Relaxed structures: HfZrCN

The Zr and Hf atoms of HfZrCN were arranged in different patterns on the sites that they share. All patterns used one cell of 16 atoms with 8 of these sites, and the atoms and the lattice relaxed.

HfZrCN (P2/m), P2/m order with 25% unlike pairs, relaxed in PW91 (SIESTA):
{"group": "P2/m", "cell": {"a": 5.68, "b": 3.278, "c": 10.88, "beta": 100.03}, "sites": [["C", "1b", 0, 0.5, 0], ["C", "1h", 0.5, 0.5, 0.5], ["C", "2m", 0.2509, 0, 0.253], ["Hf", "2m", 0.3783, 0, 0.624], ["Hf", "2n", 0.1285, 0.5, 0.3745], ["N", "1c", 0, 0, 0.5], ["N", "1d", 0.5, 0, 0], ["N", "2n", 0.2479, 0.5, 0.7449], ["Zr", "2m", 0.1223, 0, 0.8753], ["Zr", "2n", 0.3724, 0.5, 0.1257]]}

HfZrCN (P2/m), P2/m order with 67% unlike pairs, relaxed in PBEsol (Quantum ESPRESSO):
{"group": "P2/m", "cell": {"a": 5.611, "b": 3.243, "c": 5.619, "beta": 109.49}, "sites": [["C", "1b", 0, 0.5, 0], ["C", "1c", 0, 0, 0.5], ["Hf", "2n", 0.2473, 0.5, 0.7489], ["N", "1d", 0.5, 0, 0], ["N", "1h", 0.5, 0.5, 0.5], ["Zr", "2m", 0.248, 0, 0.2494]]}

HfZrCN (P2/m), P2/m order with 67% unlike pairs, relaxed in PW91 (SIESTA):
{"group": "P2/m", "cell": {"a": 5.679, "b": 3.278, "c": 5.681, "beta": 109.47}, "sites": [["C", "1b", 0, 0.5, 0], ["C", "1d", 0.5, 0, 0], ["Hf", "2n", 0.2514, 0.5, 0.7543], ["N", "1c", 0, 0, 0.5], ["N", "1h", 0.5, 0.5, 0.5], ["Zr", "2m", 0.249, 0, 0.247]]}

HfZrCN (P21/m), relaxed in PW91 (SIESTA):
{"group": "P2_1/m", "cell": {"a": 5.679, "b": 3.278, "c": 5.683, "beta": 109.45}, "sites": [["C", "2e", 0.0013, 0.25, 0.753], ["Hf", "2e", 0.2464, 0.75, 0.9986], ["N", "2e", 0.4983, 0.25, 0.2432], ["Zr", "2e", 0.2465, 0.25, 0.4991]]}

HfZrCN (Cm), relaxed in PBEsol (Quantum ESPRESSO):
{"group": "Cm", "cell": {"a": 5.617, "b": 3.243, "c": 5.613, "beta": 109.47}, "sites": [["C", "2a", 0.0082, 0.5, 0.0066], ["Hf", "2a", 0.2561, 0, 0.2504], ["N", "2a", 0.0052, 0, 0.4975], ["Zr", "2a", 0.2577, 0.5, 0.7551]]}

HfZrCN (started in Cm), relaxed in PW91 (SIESTA):
{"group": "R3m", "cell": {"a": 3.278, "c": 16.077}, "sites": [["C", "3a", 0, 0, 0.0097], ["Hf", "3a", 0, 0, 0.2623], ["N", "3a", 0, 0, 0.5128], ["Zr", "3a", 0, 0, 0.7599]]}
